Relaxed structures: TaSe2

In TaSe2, every Se atom was replaced by S or Te. Each began in the structure of TaSe2, and the atoms and the lattice relaxed within its symmetry.

TaS2 (P63mc), relaxed in PBE+D3(BJ) (VASP):
{"group": "P6_3mc", "cell": {"a": 3.302, "c": 23.679}, "sites": [["S", "2a", 0, 0, 0.0574], ["S", "2a", 0, 0, 0.1896], ["S", "2b", "1/3", "2/3", 0.3056], ["S", "2b", "1/3", "2/3", 0.4379], ["Ta", "2b", "1/3", "2/3", 0.6237], ["Ta", "2b", "1/3", "2/3", 0.8717]]}

TaTe2 (P63mc), relaxed in PBE+D3(BJ) (VASP):
{"group": "P6_3mc", "cell": {"a": 3.639, "c": 26.524}, "sites": [["Ta", "2b", "1/3", "2/3", 0.6242], ["Ta", "2b", "1/3", "2/3", 0.8712], ["Te", "2a", 0, 0, 0.0547], ["Te", "2a", 0, 0, 0.1927], ["Te", "2b", "1/3", "2/3", 0.3024], ["Te", "2b", "1/3", "2/3", 0.4407]]}

TaS2 (P63mc), held on the lattice of TaSe2, relaxed in PBE+D3(BJ) (VASP):
{"group": "P6_3mc", "cell": {"a": 3.428, "c": 24.828}, "sites": [["S", "2a", 0, 0, 0.0619], ["S", "2a", 0, 0, 0.1854], ["S", "2b", "1/3", "2/3", 0.3099], ["S", "2b", "1/3", "2/3", 0.4334], ["Ta", "2b", "1/3", "2/3", 0.6238], ["Ta", "2b", "1/3", "2/3", 0.8716]]}
